Orthorhombic VSnSb from first principles

The starting structure is that of TiSnSb (Fddd), with Ti replaced by V.

VASP relaxed the atoms and the lattice in PBE, with PBE PAW potentials (V_pv, Sn_d, Sb), a 520 eV cutoff, Gaussian smearing of 0.1 eV and 6×6×6 k-points along the computed cell's own vectors. The spins are collinear and spin–orbit coupling is left out, so no moment has an orbital part. An atom's moment is the part within a sphere round it, so the atoms' moments needn't add up to the cell's.

Computing times, on virtual CPUs of a shared server
Method | k-points | Work | Runs | Total CPU time
PBE (VASP) | 6×6×6 | 1 cell of 12 atoms, relaxed | 5 | 8.3 h
A total includes any relaxation, mostly from another method's geometry, and further runs for band edges, spin states, other properties or references, whose cells and meshes can differ.

The PBE formation energy is against the pure elements, each relaxed by the same method, and has no fitted corrections. In a test on known compounds, such values lay typically 0.05 eV per atom from measured enthalpies, and over 0.18 in one case of ten. It doesn't show whether the crystal is stable against other compounds.

The crystal is orthorhombic, Fddd (No. 70, origin choice 1), with a = 5.382 Å, b = 9.499 Å, c = 19.054 Å. These and the sites are of the conventional cell, and the computed one has 12 atoms.

Element | Site | Position | Spin moment in PBE (μB)
V | 16g | 0, 0, 0.1265 | 0.00
Sn | 16f | 0, 0.1670, 0 | 0.00
Sb | 16g | 0, 0, 0.4225 | 0.00

Property | Method and value
Net spin moment of the 12-atom cell | PBE gives 0.00 μB
Formation energy | PBE gives −0.102 eV/atom
Volume | PBE gives 20.29 Å³ per atom

In PBE the state given has no atom with a moment of 0.1 μB or more, and no gap or one of under 0.1 eV. Its spins started with sizes of 2.5 μB on V. The crystal was first relaxed from a start with parallel spins, and two other patterns of signs were then tried at that geometry. Both ended with much the same moments as the first. An order that wasn't tried may lie lower. The relaxation kept the symmetry of the atoms and their starting spins. Any distortions of under 0.02 Å were then averaged out.